Relaxed structures: W2ZrS5Te

In W2ZrS5Te, every Zr atom was replaced by V or Nb. Each began in the structure of W2ZrS5Te, and the atoms and the lattice relaxed within its symmetry.

W2ZrS5Te (P3m1), relaxed in LDA (VASP):
{"group": "P3m1", "cell": {"a": 3.306, "c": 18.346}, "sites": [["S", "1a", 0, 0, 0.0914], ["S", "1a", 0, 0, 0.9273], ["S", "1b", "1/3", "2/3", 0.5695], ["S", "1c", "2/3", "1/3", 0.2426], ["S", "1c", "2/3", "1/3", 0.4198], ["Te", "1b", "1/3", "2/3", 0.7531], ["W", "1b", "1/3", "2/3", 0.0094], ["W", "1c", "2/3", "1/3", 0.6491], ["Zr", "1a", 0, 0, 0.3316]]}

W2ZrS5Te (P3m1), relaxed in SCAN+rVV10 (VASP):
{"group": "P3m1", "cell": {"a": 3.345, "c": 18.976}, "sites": [["S", "1a", 0, 0, 0.0876], ["S", "1a", 0, 0, 0.9294], ["S", "1b", "1/3", "2/3", 0.5732], ["S", "1c", "2/3", "1/3", 0.2462], ["S", "1c", "2/3", "1/3", 0.4174], ["Te", "1b", "1/3", "2/3", 0.7495], ["W", "1b", "1/3", "2/3", 0.0086], ["W", "1c", "2/3", "1/3", 0.65], ["Zr", "1a", 0, 0, 0.3321]]}

W2ZrS5Te (P3m1), relaxed in HSE06+D3(BJ) (our DFT code):
{"group": "P3m1", "cell": {"a": 3.298, "c": 18.164}, "sites": [["S", "1a", 0, 0, 0.0891], ["S", "1a", 0, 0, 0.9237], ["S", "1b", "1/3", "2/3", 0.5712], ["S", "1c", "2/3", "1/3", 0.2426], ["S", "1c", "2/3", "1/3", 0.421], ["Te", "1b", "1/3", "2/3", 0.7559], ["W", "1b", "1/3", "2/3", 0.0064], ["W", "1c", "2/3", "1/3", 0.6518], ["Zr", "1a", 0, 0, 0.3323]]}

W2ZrS5Te (P3m1), relaxed in optB88-vdW (CP2K):
{"group": "P3m1", "cell": {"a": 3.388, "c": 18.958}, "sites": [["S", "1a", 0, 0, 0.0885], ["S", "1a", 0, 0, 0.9283], ["S", "1b", "1/3", "2/3", 0.573], ["S", "1c", "2/3", "1/3", 0.2446], ["S", "1c", "2/3", "1/3", 0.4173], ["Te", "1b", "1/3", "2/3", 0.7523], ["W", "1b", "1/3", "2/3", 0.0084], ["W", "1c", "2/3", "1/3", 0.6503], ["Zr", "1a", 0, 0, 0.3312]]}

W2VS5Te (P3m1), spin-polarized, relaxed in LDA (VASP) (doubtful):
{"group": "P3m1", "cell": {"a": 3.187, "c": 18.119}, "sites": [["S", "1a", 0, 0, 0.1014], ["S", "1a", 0, 0, 0.9309], ["S", "1b", "1/3", "2/3", 0.5598], ["S", "1c", "2/3", "1/3", 0.2512], ["S", "1c", "2/3", "1/3", 0.4094], ["Te", "1b", "1/3", "2/3", 0.7514], ["V", "1a", 0, 0, 0.3305], ["W", "1b", "1/3", "2/3", 0.0162], ["W", "1c", "2/3", "1/3", 0.6431]]}

W2VS5Te (P3m1), spin-polarized, relaxed in SCAN+rVV10 (VASP):
{"group": "P3m1", "cell": {"a": 3.221, "c": 19.007}, "sites": [["S", "1a", 0, 0, 0.0916], ["S", "1a", 0, 0, 0.9296], ["S", "1b", "1/3", "2/3", 0.5678], ["S", "1c", "2/3", "1/3", 0.2557], ["S", "1c", "2/3", "1/3", 0.4096], ["Te", "1b", "1/3", "2/3", 0.7492], ["V", "1a", 0, 0, 0.333], ["W", "1b", "1/3", "2/3", 0.0105], ["W", "1c", "2/3", "1/3", 0.647]]}

W2VS5Te (P3m1), spin-polarized, relaxed in HSE06+D3(BJ) (our DFT code):
{"group": "P3m1", "cell": {"a": 3.184, "c": 18.011}, "sites": [["S", "1a", 0, 0, 0.0962], ["S", "1a", 0, 0, 0.9253], ["S", "1b", "1/3", "2/3", 0.5635], ["S", "1c", "2/3", "1/3", 0.2516], ["S", "1c", "2/3", "1/3", 0.4124], ["Te", "1b", "1/3", "2/3", 0.7549], ["V", "1a", 0, 0, 0.3323], ["W", "1b", "1/3", "2/3", 0.0107], ["W", "1c", "2/3", "1/3", 0.6471]]}

W2NbS5Te (P3m1), relaxed in rVV10 (our DFT code):
{"group": "P3m1", "cell": {"a": 3.33, "c": 18.894}, "sites": [["Nb", "1a", 0, 0, 0.3307], ["S", "1a", 0, 0, 0.0925], ["S", "1a", 0, 0, 0.9289], ["S", "1b", "1/3", "2/3", 0.5689], ["S", "1c", "2/3", "1/3", 0.2465], ["S", "1c", "2/3", "1/3", 0.4146], ["Te", "1b", "1/3", "2/3", 0.7525], ["W", "1b", "1/3", "2/3", 0.0108], ["W", "1c", "2/3", "1/3", 0.6485]]}

W2NbS5Te (P3m1), relaxed in LDA (VASP):
{"group": "P3m1", "cell": {"a": 3.239, "c": 18.289}, "sites": [["Nb", "1a", 0, 0, 0.3304], ["S", "1a", 0, 0, 0.0962], ["S", "1a", 0, 0, 0.9293], ["S", "1b", "1/3", "2/3", 0.5654], ["S", "1c", "2/3", "1/3", 0.2446], ["S", "1c", "2/3", "1/3", 0.4159], ["Te", "1b", "1/3", "2/3", 0.7526], ["W", "1b", "1/3", "2/3", 0.0128], ["W", "1c", "2/3", "1/3", 0.6467]]}

W2NbS5Te (P3m1), relaxed in SCAN+rVV10 (VASP):
{"group": "P3m1", "cell": {"a": 3.273, "c": 18.987}, "sites": [["Nb", "1a", 0, 0, 0.3312], ["S", "1a", 0, 0, 0.0895], ["S", "1a", 0, 0, 0.9293], ["S", "1b", "1/3", "2/3", 0.5717], ["S", "1c", "2/3", "1/3", 0.2484], ["S", "1c", "2/3", "1/3", 0.4137], ["Te", "1b", "1/3", "2/3", 0.7508], ["W", "1b", "1/3", "2/3", 0.0094], ["W", "1c", "2/3", "1/3", 0.6498]]}

W2NbS5Te (P3m1), relaxed in HSE06+D3(BJ) (our DFT code):
{"group": "P3m1", "cell": {"a": 3.225, "c": 18.008}, "sites": [["Nb", "1a", 0, 0, 0.331], ["S", "1a", 0, 0, 0.0946], ["S", "1a", 0, 0, 0.9254], ["S", "1b", "1/3", "2/3", 0.5664], ["S", "1c", "2/3", "1/3", 0.2439], ["S", "1c", "2/3", "1/3", 0.4179], ["Te", "1b", "1/3", "2/3", 0.7558], ["W", "1b", "1/3", "2/3", 0.01], ["W", "1c", "2/3", "1/3", 0.6489]]}

W2NbS5Te (P3m1), relaxed in optB88-vdW (CP2K):
{"group": "P3m1", "cell": {"a": 3.32, "c": 18.945}, "sites": [["Nb", "1a", 0, 0, 0.3306], ["S", "1a", 0, 0, 0.092], ["S", "1a", 0, 0, 0.9297], ["S", "1b", "1/3", "2/3", 0.5696], ["S", "1c", "2/3", "1/3", 0.2466], ["S", "1c", "2/3", "1/3", 0.4143], ["Te", "1b", "1/3", "2/3", 0.7519], ["W", "1b", "1/3", "2/3", 0.0109], ["W", "1c", "2/3", "1/3", 0.6483]]}

W2VS5Te (P3m1), held on the lattice of W2ZrS5Te, spin-polarized, relaxed in r2SCAN+D3(BJ) (our DFT code):
{"group": "P3m1", "cell": {"a": 3.352, "c": 18.887}, "sites": [["S", "1a", 0, 0, 0.0918], ["S", "1a", 0, 0, 0.9324], ["S", "1b", "1/3", "2/3", 0.5689], ["S", "1c", "2/3", "1/3", 0.2558], ["S", "1c", "2/3", "1/3", 0.4079], ["Te", "1b", "1/3", "2/3", 0.7468], ["V", "1a", 0, 0, 0.3321], ["W", "1b", "1/3", "2/3", 0.0121], ["W", "1c", "2/3", "1/3", 0.6462]]}

W2VS5Te (P3m1), held on the lattice of W2ZrS5Te, spin-polarized, relaxed in rVV10 (our DFT code):
{"group": "P3m1", "cell": {"a": 3.401, "c": 18.919}, "sites": [["S", "1a", 0, 0, 0.0936], ["S", "1a", 0, 0, 0.932], ["S", "1b", "1/3", "2/3", 0.5678], ["S", "1c", "2/3", "1/3", 0.2541], ["S", "1c", "2/3", "1/3", 0.4077], ["Te", "1b", "1/3", "2/3", 0.7486], ["V", "1a", 0, 0, 0.3312], ["W", "1b", "1/3", "2/3", 0.0128], ["W", "1c", "2/3", "1/3", 0.6461]]}

W2VS5Te (P3m1), held on the lattice of W2ZrS5Te, spin-polarized, relaxed in LDA (VASP):
{"group": "P3m1", "cell": {"a": 3.306, "c": 18.347}, "sites": [["S", "1a", 0, 0, 0.1], ["S", "1a", 0, 0, 0.9356], ["S", "1b", "1/3", "2/3", 0.5621], ["S", "1c", "2/3", "1/3", 0.2533], ["S", "1c", "2/3", "1/3", 0.4067], ["Te", "1b", "1/3", "2/3", 0.7461], ["V", "1a", 0, 0, 0.3303], ["W", "1b", "1/3", "2/3", 0.0178], ["W", "1c", "2/3", "1/3", 0.6419]]}

W2VS5Te (P3m1), held on the lattice of W2ZrS5Te, spin-polarized, relaxed in SCAN+rVV10 (VASP):
{"group": "P3m1", "cell": {"a": 3.345, "c": 18.975}, "sites": [["S", "1a", 0, 0, 0.091], ["S", "1a", 0, 0, 0.9328], ["S", "1b", "1/3", "2/3", 0.5685], ["S", "1c", "2/3", "1/3", 0.2574], ["S", "1c", "2/3", "1/3", 0.4088], ["Te", "1b", "1/3", "2/3", 0.7449], ["V", "1a", 0, 0, 0.3334], ["W", "1b", "1/3", "2/3", 0.0119], ["W", "1c", "2/3", "1/3", 0.6453]]}

W2VS5Te (P3m1), held on the lattice of W2ZrS5Te, spin-polarized, relaxed in HSE06+D3(BJ) (our DFT code):
{"group": "P3m1", "cell": {"a": 3.298, "c": 18.16}, "sites": [["S", "1a", 0, 0, 0.0934], ["S", "1a", 0, 0, 0.9276], ["S", "1b", "1/3", "2/3", 0.567], ["S", "1c", "2/3", "1/3", 0.2534], ["S", "1c", "2/3", "1/3", 0.4104], ["Te", "1b", "1/3", "2/3", 0.7521], ["V", "1a", 0, 0, 0.3321], ["W", "1b", "1/3", "2/3", 0.0104], ["W", "1c", "2/3", "1/3", 0.6475]]}
